Relaxed structures: ScZr8

The outermost plane of Sc on both faces of a (001) film of ScZr8 was replaced by Y, Lu or Hf. The film has 36 atoms in its cell. They relaxed, at the in-plane lattice that an earlier step gave it.

A (001) film of ScZr8, about 9 Å thick, relaxed in PBEsol:
36
Lattice="9.5305 0 0 0 9.5305 0 0 0 19.6171" pbc="T T F"
Sc 4.765 4.765 6.412
Zr 4.765 1.49 6.613
Zr 1.576 1.576 6.616
Zr 7.955 1.576 6.616
Zr 1.49 4.765 6.613
Zr 8.041 4.765 6.613
Zr 1.576 7.955 6.616
Zr 4.765 8.041 6.613
Zr 7.955 7.955 6.616
Zr 3.18 3.18 8.572
Zr 6.35 3.18 8.572
Zr 3.18 6.35 8.572
Zr 6.35 6.35 8.572
Sc 0 0 8.72
Zr 3.104 0 8.719
Zr 6.427 0 8.719
Zr 0 3.104 8.719
Zr 0 6.427 8.719
Zr 4.765 1.662 10.898
Zr 1.662 4.765 10.898
Sc 4.765 4.765 10.897
Zr 7.869 4.765 10.898
Zr 4.765 7.869 10.898
Zr 1.585 1.585 11.045
Zr 7.946 1.585 11.045
Zr 1.585 7.946 11.045
Zr 7.946 7.946 11.045
Zr 3.276 0 13.005
Zr 6.255 0 13.005
Zr 3.189 3.189 13.001
Zr 6.341 3.189 13.001
Zr 0 3.276 13.005
Zr 0 6.255 13.005
Zr 3.189 6.341 13.001
Zr 6.341 6.341 13.001
Sc 0 0 13.205

A (001) film of ScZr8, about 9 Å thick, relaxed in r2SCAN:
36
Lattice="9.5305 0 0 0 9.5305 0 0 0 19.6171" pbc="T T F"
Sc 4.765 4.765 6.2
Zr 4.765 1.558 6.34
Zr 1.558 4.765 6.34
Zr 7.972 4.765 6.34
Zr 4.765 7.972 6.34
Zr 1.568 1.568 6.378
Zr 7.963 1.568 6.378
Zr 1.568 7.963 6.378
Zr 7.963 7.963 6.378
Zr 3.172 3.172 8.365
Zr 6.358 3.172 8.365
Zr 3.172 6.358 8.365
Zr 6.358 6.358 8.365
Sc 0 0 8.528
Zr 3.184 0 8.453
Zr 6.346 0 8.453
Zr 0 3.184 8.453
Zr 0 6.346 8.453
Sc 4.765 4.765 11.089
Zr 4.765 1.581 11.164
Zr 1.581 4.765 11.164
Zr 7.95 4.765 11.164
Zr 4.765 7.95 11.164
Zr 1.593 1.593 11.252
Zr 7.937 1.593 11.252
Zr 1.593 7.937 11.252
Zr 7.937 7.937 11.252
Zr 3.197 3.197 13.239
Zr 6.333 3.197 13.239
Zr 3.197 6.333 13.239
Zr 6.333 6.333 13.239
Zr 3.207 0 13.277
Zr 6.323 0 13.277
Zr 0 3.207 13.277
Zr 0 6.323 13.277
Sc 0 0 13.417

A (001) film of ScZr8, about 9 Å thick, with Y for the outermost Sc, relaxed in PBEsol:
36
Lattice="9.5305 0 0 0 9.5305 0 0 0 19.7927" pbc="T T F"
Y 4.765 4.765 6.237
Zr 4.765 1.443 6.713
Zr 1.572 1.572 6.703
Zr 7.958 1.572 6.703
Zr 1.443 4.765 6.713
Zr 8.088 4.765 6.713
Zr 1.572 7.958 6.703
Zr 7.958 7.958 6.703
Zr 4.765 8.088 6.713
Zr 3.182 3.182 8.634
Zr 6.348 3.182 8.634
Zr 3.182 6.348 8.634
Zr 6.348 6.348 8.634
Sc 0 0 8.822
Zr 3.087 0 8.832
Zr 6.444 0 8.832
Zr 0 3.087 8.832
Zr 0 6.444 8.832
Zr 4.765 1.679 10.961
Zr 1.679 4.765 10.961
Sc 4.765 4.765 10.97
Zr 7.852 4.765 10.961
Zr 4.765 7.852 10.961
Zr 1.583 1.583 11.159
Zr 7.947 1.583 11.159
Zr 1.583 7.947 11.159
Zr 7.947 7.947 11.159
Zr 3.323 0 13.079
Zr 6.208 0 13.079
Zr 3.193 3.193 13.09
Zr 6.337 3.193 13.09
Zr 0 3.323 13.079
Zr 0 6.208 13.079
Zr 3.193 6.337 13.09
Zr 6.337 6.337 13.09
Y 0 0 13.556

A (001) film of ScZr8, about 9 Å thick, with Y for the outermost Sc, relaxed in r2SCAN:
36
Lattice="9.5305 0 0 0 9.5305 0 0 0 19.7927" pbc="T T F"
Y 4.765 4.765 5.971
Zr 4.765 1.506 6.447
Zr 1.506 4.765 6.447
Zr 8.025 4.765 6.447
Zr 4.765 8.025 6.447
Zr 1.571 1.571 6.478
Zr 7.96 1.571 6.478
Zr 1.571 7.96 6.478
Zr 7.96 7.96 6.478
Zr 3.185 3.185 8.43
Zr 6.345 3.185 8.43
Zr 3.185 6.345 8.43
Zr 6.345 6.345 8.43
Sc 0 0 8.641
Zr 3.166 0 8.574
Zr 6.364 0 8.574
Zr 0 3.166 8.574
Zr 0 6.364 8.574
Zr 4.765 1.599 11.218
Zr 1.599 4.765 11.218
Sc 4.765 4.765 11.151
Zr 7.932 4.765 11.218
Zr 4.765 7.932 11.218
Zr 1.58 1.58 11.363
Zr 7.951 1.58 11.363
Zr 1.58 7.951 11.363
Zr 7.951 7.951 11.363
Zr 3.26 0 13.346
Zr 6.271 0 13.346
Zr 3.194 3.194 13.315
Zr 6.336 3.194 13.315
Zr 0 3.26 13.346
Zr 0 6.271 13.346
Zr 3.194 6.336 13.315
Zr 6.336 6.336 13.315
Y 0 0 13.822

A (001) film of ScZr8, about 9 Å thick, with Lu for the outermost Sc, relaxed in PBEsol:
36
Lattice="9.5305 0 0 0 9.5305 0 0 0 19.7927" pbc="T T F"
Lu 4.765 4.765 6.353
Zr 4.765 1.463 6.704
Zr 1.573 1.573 6.7
Zr 7.958 1.573 6.7
Zr 1.463 4.765 6.704
Zr 8.067 4.765 6.704
Zr 1.573 7.958 6.7
Zr 7.958 7.958 6.7
Zr 4.765 8.067 6.704
Zr 3.179 3.179 8.637
Zr 6.351 3.179 8.637
Zr 3.179 6.351 8.637
Zr 6.351 6.351 8.637
Sc 0 0 8.813
Zr 3.096 0 8.821
Zr 6.435 0 8.821
Zr 0 3.096 8.821
Zr 0 6.435 8.821
Zr 4.765 1.67 10.972
Zr 1.67 4.765 10.972
Sc 4.765 4.765 10.979
Zr 7.861 4.765 10.972
Zr 4.765 7.861 10.972
Zr 1.586 1.586 11.156
Zr 7.944 1.586 11.156
Zr 1.586 7.944 11.156
Zr 7.944 7.944 11.156
Zr 3.302 0 13.089
Zr 6.228 0 13.089
Zr 3.192 3.192 13.093
Zr 6.338 3.192 13.093
Zr 0 3.302 13.089
Zr 0 6.228 13.089
Zr 3.192 6.338 13.093
Zr 6.338 6.338 13.093
Lu 0 0 13.439

A (001) film of ScZr8, about 9 Å thick, with Lu for the outermost Sc, relaxed in r2SCAN:
36
Lattice="9.5305 0 0 0 9.5305 0 0 0 19.7927" pbc="T T F"
Lu 4.765 4.765 6.128
Zr 4.765 1.534 6.434
Zr 1.534 4.765 6.434
Zr 7.996 4.765 6.434
Zr 4.765 7.996 6.434
Zr 1.569 1.569 6.469
Zr 7.961 1.569 6.469
Zr 1.569 7.961 6.469
Zr 7.961 7.961 6.469
Zr 3.176 3.176 8.443
Zr 6.355 3.176 8.443
Zr 3.176 6.355 8.443
Zr 6.355 6.355 8.443
Sc 0 0 8.628
Zr 3.179 0 8.554
Zr 6.352 0 8.554
Zr 0 3.179 8.554
Zr 0 6.352 8.554
Zr 4.765 1.587 11.238
Zr 1.587 4.765 11.238
Sc 4.765 4.765 11.165
Zr 7.944 4.765 11.238
Zr 4.765 7.944 11.238
Zr 1.589 1.589 11.35
Zr 7.941 1.589 11.35
Zr 1.589 7.941 11.35
Zr 7.941 7.941 11.35
Zr 3.196 3.196 13.324
Zr 6.335 3.196 13.324
Zr 3.196 6.335 13.324
Zr 6.335 6.335 13.324
Zr 3.231 0 13.359
Zr 6.299 0 13.359
Zr 0 3.231 13.359
Zr 0 6.299 13.359
Lu 0 0 13.665

A (001) film of ScZr8, about 9 Å thick, with Hf for the outermost Sc, relaxed in PBEsol:
36
Lattice="9.5305 0 0 0 9.5305 0 0 0 19.7927" pbc="T T F"
Zr 4.765 1.606 6.644
Zr 1.606 4.765 6.644
Zr 7.924 4.765 6.644
Zr 4.765 7.924 6.644
Zr 1.6 1.6 6.665
Zr 7.93 1.6 6.665
Hf 4.765 4.765 6.706
Zr 1.6 7.93 6.665
Zr 7.93 7.93 6.665
Sc 0 0 8.718
Zr 3.172 0 8.721
Zr 6.359 0 8.721
Zr 0 3.172 8.721
Zr 3.174 3.174 8.725
Zr 6.357 3.174 8.725
Zr 0 6.359 8.721
Zr 3.174 6.357 8.725
Zr 6.357 6.357 8.725
Zr 1.591 1.591 11.068
Zr 4.765 1.593 11.071
Zr 7.939 1.591 11.068
Zr 1.593 4.765 11.071
Sc 4.765 4.765 11.074
Zr 7.937 4.765 11.071
Zr 1.591 7.939 11.068
Zr 4.765 7.937 11.071
Zr 7.939 7.939 11.068
Hf 0 0 13.087
Zr 3.159 0 13.149
Zr 6.372 0 13.149
Zr 0 3.159 13.149
Zr 3.165 3.165 13.127
Zr 6.366 3.165 13.127
Zr 0 6.372 13.149
Zr 3.165 6.366 13.127
Zr 6.366 6.366 13.127

A (001) film of ScZr8, about 9 Å thick, with Hf for the outermost Sc, relaxed in r2SCAN:
36
Lattice="9.5305 0 0 0 9.5305 0 0 0 19.7927" pbc="T T F"
Zr 1.577 1.577 6.438
Zr 4.765 1.611 6.405
Zr 7.953 1.577 6.438
Zr 1.611 4.765 6.405
Zr 7.919 4.765 6.405
Zr 4.765 7.919 6.405
Zr 1.577 7.953 6.438
Zr 7.953 7.953 6.438
Hf 4.765 4.765 6.483
Zr 3.193 0 8.489
Zr 6.338 0 8.489
Zr 0 3.193 8.489
Zr 3.167 3.167 8.491
Zr 6.363 3.167 8.491
Zr 0 6.338 8.489
Zr 3.167 6.363 8.491
Zr 6.363 6.363 8.491
Sc 0 0 8.56
Sc 4.765 4.765 11.233
Zr 1.598 1.598 11.302
Zr 4.765 1.572 11.303
Zr 7.933 1.598 11.302
Zr 1.572 4.765 11.303
Zr 7.958 4.765 11.303
Zr 1.598 7.933 11.302
Zr 7.933 7.933 11.302
Zr 4.765 7.958 11.303
Hf 0 0 13.31
Zr 3.154 0 13.388
Zr 6.377 0 13.388
Zr 0 3.154 13.388
Zr 3.188 3.188 13.355
Zr 6.342 3.188 13.355
Zr 3.188 6.342 13.355
Zr 6.342 6.342 13.355
Zr 0 6.377 13.388
